Relaxed structures: Re2SiGe

Films of Re2SiGe with (100) faces were cut to different thicknesses. Each has the bulk's composition, and bare surfaces. The in-plane lattice was held at the bulk's, and all atoms relaxed.

Re2SiGe (P21), relaxed in PBE (GPAW):
{"group": "P2_1", "cell": {"a": 4.863, "b": 4.866, "c": 4.875, "beta": 90.88}, "sites": [["Ge", "2a", 0.3433, 0.1548, 0.9044], ["Re", "2a", 0.1305, 0.6337, 0.8791], ["Re", "2a", 0.3628, 0.368, 0.3872], ["Si", "2a", 0.1559, 0.8435, 0.4092]]}

The (100) surface of Re2SiGe (P21), 4.9 Å film, relaxed in PBE (GPAW):
8
Lattice="4.8661 0 0 0 4.8749 0 0 0 16.5339" pbc="T T F"
Ge 1.687 0.076 6.426
Si 3.164 2.513 6.792
Re 0.724 2.514 7.353
Re 4.157 0.076 7.556
Re 1.724 0.077 8.978
Re 3.157 2.514 9.181
Si 0.731 2.514 9.741
Ge 4.121 0.076 10.108

The (100) surface of Re2SiGe (P21), 9.7 Å film, relaxed in PBE (GPAW):
16
Lattice="4.8661 0 0 0 4.8749 0 0 0 21.399" pbc="T T F"
Ge 1.7 4.23 6.348
Re 0.71 1.809 6.843
Si 3.179 2.102 7.241
Re 4.151 4.42 7.581
Re 1.787 0.72 8.807
Si 0.771 3.111 9.033
Ge 4.094 0.563 9.91
Re 3.073 3.104 10.11
Re 0.64 2 11.289
Ge 1.661 4.54 11.489
Si 3.204 1.992 12.366
Re 4.22 4.384 12.591
Re 1.718 0.684 13.818
Si 0.746 3.002 14.158
Re 3.143 3.295 14.556
Ge 4.133 0.874 15.051

The (100) surface of Re2SiGe (P21), 14.6 Å film, relaxed in PBE (GPAW):
24
Lattice="4.8661 0 0 0 4.8749 0 0 0 26.264" pbc="T T F"
Ge 1.699 4.236 6.314
Re 0.68 1.823 6.841
Si 3.165 2.162 7.344
Re 4.156 4.485 7.557
Re 1.777 0.713 8.807
Si 0.738 3.109 9.016
Ge 4.088 0.549 9.919
Re 3.066 3.075 10.021
Re 0.65 1.994 11.286
Ge 1.711 4.539 11.468
Si 3.217 2.154 12.368
Re 4.25 4.414 12.504
Re 1.817 0.766 13.76
Si 0.784 3.026 13.896
Ge 4.144 0.641 14.796
Re 3.083 3.186 14.978
Re 0.633 2.104 16.243
Ge 1.655 4.631 16.345
Si 3.171 2.071 17.248
Re 4.21 4.467 17.457
Re 1.723 0.694 18.707
Si 0.732 3.018 18.92
Re 3.113 3.357 19.423
Ge 4.132 0.944 19.95
